Relaxed structures: Mn6TeSe5

In Mn6TeSe5, every Mn atom was replaced by Fe, Zn or Pt. Each began in the structure of Mn6TeSe5, and the atoms and the lattice relaxed within its symmetry.

Zn6TeSe5 (R32), held on the lattice of Mn6TeSe5, relaxed in PBE (VASP):
{"group": "R32", "cell": {"a": 6.655, "c": 18.669}, "sites": [["Se", "6c", 0, 0, 0.3241], ["Se", "9e", 0, 0.6733, 0.5], ["Te", "3a", 0, 0, 0], ["Zn", "18f", 0.0101, 0.3174, 0.4176]]}
